Relaxed structures: Si2GeSn

In Si2GeSn, every Si atom was replaced by Ti, Nb, Hf or Pb. Each began in the structure of Si2GeSn, and the atoms and the lattice relaxed within its symmetry.

Si2GeSn (P3m1), unstable to distortion according to a learned potential, relaxed in PBE (GPAW):
{"group": "P3m1", "cell": {"a": 4.054, "c": 13.797}, "sites": [["Ge", "1b", "1/3", "2/3", 0.4912], ["Ge", "1c", "2/3", "1/3", 0.552], ["Si", "1b", "1/3", "2/3", 0.7801], ["Si", "1b", "1/3", "2/3", 0.9533], ["Si", "1c", "2/3", "1/3", 0.003], ["Si", "1c", "2/3", "1/3", 0.7299], ["Sn", "1b", "1/3", "2/3", 0.2978], ["Sn", "1c", "2/3", "1/3", 0.1927]]}

Si2GeSn (P3m1), unstable to distortion according to a learned potential, relaxed in r2SCAN (VASP):
{"group": "P3m1", "cell": {"a": 4.029, "c": 13.634}, "sites": [["Ge", "1b", "1/3", "2/3", 0.4902], ["Ge", "1c", "2/3", "1/3", 0.5501], ["Si", "1b", "1/3", "2/3", 0.7798], ["Si", "1b", "1/3", "2/3", 0.9541], ["Si", "1c", "2/3", "1/3", 0.005], ["Si", "1c", "2/3", "1/3", 0.7282], ["Sn", "1b", "1/3", "2/3", 0.2971], ["Sn", "1c", "2/3", "1/3", 0.1954]]}

Hf2GeSn (P3m1), unstable to distortion according to a learned potential, relaxed in PBE (GPAW):
{"group": "P3m1", "cell": {"a": 4.358, "c": 12.638}, "sites": [["Ge", "1b", "1/3", "2/3", 0.5849], ["Ge", "1c", "2/3", "1/3", 0.4466], ["Hf", "1b", "1/3", "2/3", 0.06], ["Hf", "1b", "1/3", "2/3", 0.81], ["Hf", "1c", "2/3", "1/3", 0.6701], ["Hf", "1c", "2/3", "1/3", 0.9271], ["Sn", "1b", "1/3", "2/3", 0.3227], ["Sn", "1c", "2/3", "1/3", 0.1786]]}

Pb2GeSn (P3m1), unstable to distortion according to a learned potential, relaxed in PBE (GPAW) (doubtful):
{"group": "P3m1", "cell": {"a": 4.613, "c": 15.744}, "sites": [["Ge", "1b", "1/3", "2/3", 0.4745], ["Ge", "1c", "2/3", "1/3", 0.5098], ["Pb", "1b", "1/3", "2/3", 0.7732], ["Pb", "1b", "1/3", "2/3", 0.9655], ["Pb", "1c", "2/3", "1/3", 0.0504], ["Pb", "1c", "2/3", "1/3", 0.6874], ["Sn", "1b", "1/3", "2/3", 0.3018], ["Sn", "1c", "2/3", "1/3", 0.2375]]}
